Relaxed structures: In2AsSb

A uniaxial stress strained In2AsSb along [100]. Positive strain is tensile. Indices refer to the conventional cell of the ordered crystal (C222). On the tetragonal axes of the simpler crystal in which As and Sb aren't told apart, [100] is of the type <001>. The atoms and the rest of the lattice relaxed, so that the only stress is the imposed one.

In2AsSb (C222), unstable to distortion according to a learned potential, relaxed in PBE (Quantum ESPRESSO):
{"group": "C222", "cell": {"a": 3.184, "b": 8.055, "c": 8.073}, "sites": [["As", "2a", 0, 0, 0], ["In", "4k", 0.25, 0.25, 0.7664], ["Sb", "2c", 0, 0.5, 0.5]]}

In2AsSb (C222), -0.5% uniaxial strain along [100], relaxed in PBE (Quantum ESPRESSO):
{"group": "C222", "cell": {"a": 3.168, "b": 8.066, "c": 8.083}, "sites": [["As", "2a", 0, 0, 0], ["In", "4k", 0.25, 0.25, 0.7662], ["Sb", "2c", 0, 0.5, 0.5]]}

In2AsSb (C222), -1% uniaxial strain along [100], relaxed in PBE (Quantum ESPRESSO):
{"group": "C222", "cell": {"a": 3.152, "b": 8.078, "c": 8.094}, "sites": [["As", "2a", 0, 0, 0], ["In", "4k", 0.25, 0.25, 0.766], ["Sb", "2c", 0, 0.5, 0.5]]}

In2AsSb (C222), -1.5% uniaxial strain along [100], relaxed in PBE (Quantum ESPRESSO):
{"group": "C222", "cell": {"a": 3.137, "b": 8.09, "c": 8.106}, "sites": [["As", "2a", 0, 0, 0], ["In", "4k", 0.25, 0.25, 0.7658], ["Sb", "2c", 0, 0.5, 0.5]]}

In2AsSb (C222), -1.5% uniaxial strain along [100], other dimensions held, relaxed in PBE (Quantum ESPRESSO):
{"group": "C222", "cell": {"a": 3.137, "b": 8.055, "c": 8.073}, "sites": [["As", "2a", 0, 0, 0], ["In", "4k", 0.25, 0.25, 0.7659], ["Sb", "2c", 0, 0.5, 0.5]]}
